Relaxed structures: WMoS3Te

In WMoS3Te, one S atom in 12 (site 1 of 3) was replaced by Cl, As or Br. All runs used one cell of 24 atoms, in which the atoms and the lattice relaxed.

WMoS3Te (P3m1), relaxed in PBE+D3(BJ) (GPAW):
{"group": "P3m1", "cell": {"a": 3.228, "c": 12.502}, "sites": [["Mo", "1b", "1/3", "2/3", 0.7683], ["S", "1a", 0, 0, 0.8889], ["S", "1b", "1/3", "2/3", 0.1194], ["S", "1b", "1/3", "2/3", 0.3674], ["Te", "1a", 0, 0, 0.6125], ["W", "1a", 0, 0, 0.2435]]}

Cl substituting for S (site 1 of 3) in WMoS3Te (P3m1), 1 in 12, relaxed in PBE+D3(BJ) (GPAW):
{"group": "P3m1", "cell": {"a": 6.462, "c": 12.524}, "sites": [["Cl", "1a", 0, 0, 0.6257], ["Mo", "1a", 0, 0, 0.2307], ["Mo", "3d", 0.0003, 0.5001, 0.2306], ["S", "1a", 0, 0, 0.8783], ["S", "1b", "1/3", "2/3", 0.1102], ["S", "3d", 0.0007, 0.5004, 0.6343], ["S", "3d", 0.3333, 0.1666, 0.1104], ["S", "3d", 0.5012, 0.0023, 0.883], ["Te", "1b", "1/3", "2/3", 0.3866], ["Te", "3d", 0.3336, 0.1668, 0.3862], ["W", "1b", "1/3", "2/3", 0.7583], ["W", "3d", 0.3411, 0.1705, 0.7588]]}

As substituting for S (site 1 of 3) in WMoS3Te (P3m1), 1 in 12, relaxed in PBE+D3(BJ) (GPAW):
{"group": "P3m1", "cell": {"a": 6.493, "c": 12.353}, "sites": [["As", "1a", 0, 0, 0.6181], ["Mo", "1a", 0, 0, 0.2323], ["Mo", "3d", 0, 0.5, 0.2311], ["S", "1a", 0, 0, 0.8794], ["S", "1b", "1/3", "2/3", 0.1112], ["S", "3d", 0.0029, 0.5014, 0.8815], ["S", "3d", 0.3327, 0.1664, 0.1114], ["S", "3d", 0.5003, 0.0007, 0.6331], ["Te", "1b", "1/3", "2/3", 0.3891], ["Te", "3d", 0.3343, 0.1672, 0.3894], ["W", "1b", "1/3", "2/3", 0.757], ["W", "3d", 0.3353, 0.1677, 0.7577]]}

Br substituting for S (site 1 of 3) in WMoS3Te (P3m1), 1 in 12, relaxed in PBE+D3(BJ) (GPAW):
{"group": "P3m1", "cell": {"a": 6.477, "c": 12.609}, "sites": [["Br", "1a", 0, 0, 0.6162], ["Mo", "1a", 0, 0, 0.2301], ["Mo", "3d", 0.0006, 0.5003, 0.2296], ["S", "1a", 0, 0, 0.8783], ["S", "1b", "1/3", "2/3", 0.1102], ["S", "3d", 0.0004, 0.5002, 0.6373], ["S", "3d", 0.333, 0.1665, 0.1106], ["S", "3d", 0.5008, 0.0015, 0.8844], ["Te", "1b", "1/3", "2/3", 0.3849], ["Te", "3d", 0.3345, 0.1673, 0.3838], ["W", "1b", "1/3", "2/3", 0.7602], ["W", "3d", 0.3427, 0.1714, 0.761]]}
